Relaxed structures: NbRuCoAl

In NbRuCoAl, every Al atom was replaced by Ti, Ga or Ir. Each began in the structure of NbRuCoAl, and the atoms and the lattice relaxed within its symmetry.

NbRuCoAl (F-43m), spin-polarized, relaxed in MS-PBEl (VASP):
{"group": "F-43m", "cell": {"a": 6.073}, "sites": [["Al", "4b", 0, 0, 0.5], ["Co", "4c", 0.25, 0.25, 0.25], ["Nb", "4a", 0, 0, 0], ["Ru", "4d", 0.25, 0.25, 0.75]]}

NbRuCoAl (F-43m), spin-polarized, relaxed in LAK (VASP):
{"group": "F-43m", "cell": {"a": 6.148}, "sites": [["Al", "4b", 0, 0, 0.5], ["Co", "4c", 0.25, 0.25, 0.25], ["Nb", "4a", 0, 0, 0], ["Ru", "4d", 0.25, 0.25, 0.75]]}

NbRuCoTi (F-43m), spin-polarized, not the ground state, relaxed in PBEsol (VASP):
{"group": "F-43m", "cell": {"a": 6.102}, "sites": [["Co", "4c", 0.25, 0.25, 0.25], ["Nb", "4a", 0, 0, 0], ["Ru", "4d", 0.25, 0.25, 0.75], ["Ti", "4b", 0, 0, 0.5]]}

NbRuCoTi (F-43m), spin-polarized, not the ground state, relaxed in MS-PBEl (VASP):
{"group": "F-43m", "cell": {"a": 6.167}, "sites": [["Co", "4c", 0.25, 0.25, 0.25], ["Nb", "4a", 0, 0, 0], ["Ru", "4d", 0.25, 0.25, 0.75], ["Ti", "4b", 0, 0, 0.5]]}

NbRuCoTi (F-43m), spin-polarized, not the ground state, relaxed in LAK (VASP):
{"group": "F-43m", "cell": {"a": 6.265}, "sites": [["Co", "4c", 0.25, 0.25, 0.25], ["Nb", "4a", 0, 0, 0], ["Ru", "4d", 0.25, 0.25, 0.75], ["Ti", "4b", 0, 0, 0.5]]}

NbRuCoGa (F-43m), spin-polarized, relaxed in PBEsol (VASP):
{"group": "F-43m", "cell": {"a": 6.023}, "sites": [["Co", "4c", 0.25, 0.25, 0.25], ["Ga", "4b", 0, 0, 0.5], ["Nb", "4a", 0, 0, 0], ["Ru", "4d", 0.25, 0.25, 0.75]]}

NbRuCoGa (F-43m), spin-polarized, relaxed in MS-PBEl (VASP):
{"group": "F-43m", "cell": {"a": 6.07}, "sites": [["Co", "4c", 0.25, 0.25, 0.25], ["Ga", "4b", 0, 0, 0.5], ["Nb", "4a", 0, 0, 0], ["Ru", "4d", 0.25, 0.25, 0.75]]}

NbRuCoGa (F-43m), spin-polarized, relaxed in LAK (VASP):
{"group": "F-43m", "cell": {"a": 6.161}, "sites": [["Co", "4c", 0.25, 0.25, 0.25], ["Ga", "4b", 0, 0, 0.5], ["Nb", "4a", 0, 0, 0], ["Ru", "4d", 0.25, 0.25, 0.75]]}

NbRuCoIr (F-43m), spin-polarized, unstable to distortion according to a learned potential, relaxed in PBEsol (VASP):
{"group": "F-43m", "cell": {"a": 6.06}, "sites": [["Co", "4c", 0.25, 0.25, 0.25], ["Ir", "4b", 0, 0, 0.5], ["Nb", "4a", 0, 0, 0], ["Ru", "4d", 0.25, 0.25, 0.75]]}

NbRuCoIr (F-43m), spin-polarized, unstable to distortion according to a learned potential, relaxed in MS-PBEl (VASP):
{"group": "F-43m", "cell": {"a": 6.123}, "sites": [["Co", "4c", 0.25, 0.25, 0.25], ["Ir", "4b", 0, 0, 0.5], ["Nb", "4a", 0, 0, 0], ["Ru", "4d", 0.25, 0.25, 0.75]]}

NbRuCoIr (F-43m), spin-polarized, unstable to distortion according to a learned potential, relaxed in LAK (VASP):
{"group": "F-43m", "cell": {"a": 6.254}, "sites": [["Co", "4c", 0.25, 0.25, 0.25], ["Ir", "4b", 0, 0, 0.5], ["Nb", "4a", 0, 0, 0], ["Ru", "4d", 0.25, 0.25, 0.75]]}

NbRuCoGa (F-43m), held on the lattice of NbRuCoAl, spin-polarized, relaxed in r2SCAN (VASP):
{"group": "F-43m", "cell": {"a": 6.07}, "sites": [["Co", "4c", 0.25, 0.25, 0.25], ["Ga", "4b", 0, 0, 0.5], ["Nb", "4a", 0, 0, 0], ["Ru", "4d", 0.25, 0.25, 0.75]]}

NbRuCoGa (F-43m), held on the lattice of NbRuCoAl, spin-polarized, relaxed in PBEsol (VASP):
{"group": "F-43m", "cell": {"a": 6.024}, "sites": [["Co", "4c", 0.25, 0.25, 0.25], ["Ga", "4b", 0, 0, 0.5], ["Nb", "4a", 0, 0, 0], ["Ru", "4d", 0.25, 0.25, 0.75]]}

NbRuCoGa (F-43m), held on the lattice of NbRuCoAl, spin-polarized, relaxed in MS-PBEl (VASP):
{"group": "F-43m", "cell": {"a": 6.073}, "sites": [["Co", "4c", 0.25, 0.25, 0.25], ["Ga", "4b", 0, 0, 0.5], ["Nb", "4a", 0, 0, 0], ["Ru", "4d", 0.25, 0.25, 0.75]]}

NbRuCoGa (F-43m), held on the lattice of NbRuCoAl, spin-polarized, relaxed in LAK (VASP):
{"group": "F-43m", "cell": {"a": 6.148}, "sites": [["Co", "4c", 0.25, 0.25, 0.25], ["Ga", "4b", 0, 0, 0.5], ["Nb", "4a", 0, 0, 0], ["Ru", "4d", 0.25, 0.25, 0.75]]}
